Relaxed structures: Zr2O

One point defect at a time was put into Zr2O: O vacancy; O interstitial. The perfect cell has 27 atoms. Its lattice was held, and the atoms relaxed.

A neutral O vacancy in Zr2O (P-3m1), 27-atom cell, relaxed in r2SCAN:
{"group": "R-3m", "cell": {"a": 9.827, "c": 15.585}, "sites": [["O", "6c", 0, 0, 0.3342], ["O", "18f", 0, 0.3346, 0], ["Zr", "18h", 0.1089, 0.5545, 0.5806], ["Zr", "18h", 0.1091, 0.5546, 0.2477], ["Zr", "18h", 0.1106, 0.2212, 0.248]]}

A neutral O vacancy in Zr2O (P-3m1), 27-atom cell, relaxed in PBEsol:
{"group": "R-3m", "cell": {"a": 9.801, "c": 15.3}, "sites": [["O", "6c", 0, 0, 0.3345], ["O", "18f", 0, 0.3323, 0], ["Zr", "18h", 0.1087, 0.5543, 0.5808], ["Zr", "18h", 0.1088, 0.5544, 0.2494], ["Zr", "18h", 0.1104, 0.2208, 0.2501]]}

A neutral O interstitial in Zr2O (P-3m1), 27-atom cell, relaxed in r2SCAN:
{"group": "R-3m", "cell": {"a": 9.827, "c": 15.585}, "sites": [["O", "6c", 0, 0, 0.1639], ["O", "6c", 0, 0, 0.3382], ["O", "18f", 0, 0.3417, 0], ["Zr", "18h", 0.1078, 0.5539, 0.247], ["Zr", "18h", 0.1093, 0.2186, 0.2472], ["Zr", "18h", 0.1108, 0.2215, 0.916]]}

A neutral O interstitial in Zr2O (P-3m1), 27-atom cell, relaxed in PBEsol:
{"group": "R-3m", "cell": {"a": 9.801, "c": 15.3}, "sites": [["O", "6c", 0, 0, 0.1644], ["O", "6c", 0, 0, 0.3393], ["O", "18f", 0, 0.3383, 0], ["Zr", "18h", 0.1075, 0.5537, 0.2484], ["Zr", "18h", 0.1088, 0.2176, 0.2494], ["Zr", "18h", 0.1108, 0.2217, 0.9156]]}
